Crystal record: Fe4CoPdAu2 (I4/mmm)

Fe4CoPdAu2 was built from Fe4CoPdNi2 (I4/mmm; itself made from FePd by substitution) by replacing Ni by Au.

Method
Structure relaxed by PBEsol in the program VASP. Also run on that structure: TASK (VASP). Relaxed separately: the machine-learned potential PET-OMat-S.

Computing times, on virtual CPUs of a shared AMD EPYC server
Method | k-points | One run
PBEsol (VASP) | 11×11×11 | not given
r2SCAN (VASP) | 11×11×11 | not given
TASK (VASP) | 11×11×11 | not given
PET-OMat-S | n/a | under 1 s on 1 CPU
PBEsol+DMFT (w2dynamics) | 10×10×10 | 21 min on 8 CPUs
One run is the wall time to compute the 8-atom cell from scratch, at fixed geometry with those k-points, plus any analysis of its bands, orbitals and charges, which differs between methods. DMFT's k-points and times are for primitive cells, which can have fewer atoms, and one run covers its bands and all the iterations of its loop.

TASK is a meta-GGA for band gaps, whose exchange depends strongly on the kinetic energy density, with LDA correlation. The density of states is a broadened average over interpolated bands, and can be 20% or more from the value at the Fermi level itself. The spins were started parallel, and another order may lie lower.

Structure
The crystal is tetragonal, I4/mmm (No. 139), with a = 3.753 Å, c = 14.991 Å. Its sites are Fe 8g (0, 1/2, 0.1152); Co 2a (0, 0, 0); Au 4e (0, 0, 0.2513); Pd 2b (0, 0, 1/2).

Properties
Formation energy (eV/atom): PBEsol gives 0.108, PET-OMat-S gives 0.090
Spin moment per atom (μB): PBEsol gives 1.63, TASK gives 1.83
Volume per atom (Å³): PBEsol gives 13.20, PET-OMat-S gives 13.92
Bulk modulus (GPa): PET-OMat-S gives 140
Density of states at E_F (states/eV per atom): PBEsol gives 0.77, TASK gives 0.74

It has no band gap in PBEsol, and the states at the Fermi level are mainly Fe d. The force field EAM has no result, as it relaxes the crystal to another structure. Dynamical mean-field theory (PBEsol+DMFT in w2dynamics; U = 7.3 eV and J = 0.88 eV on Co d; U = 6.6 eV and J = 0.82 eV on Fe d; U = 5.1 eV and J = 0.7 eV on Pd d) describes the paramagnet at 600 K. Such results depend on U and J. The paramagnet is a bad metal, in which d electrons of Fe scatter too strongly to form quasiparticles, so it has no mass enhancement. It has unscreened d moments of up to 2.5 μB.

Stability
At 0 K, PET-OMat-S finds no imaginary vibration in a supercell of 32 atoms. In PBEsol it is unstable against its elements.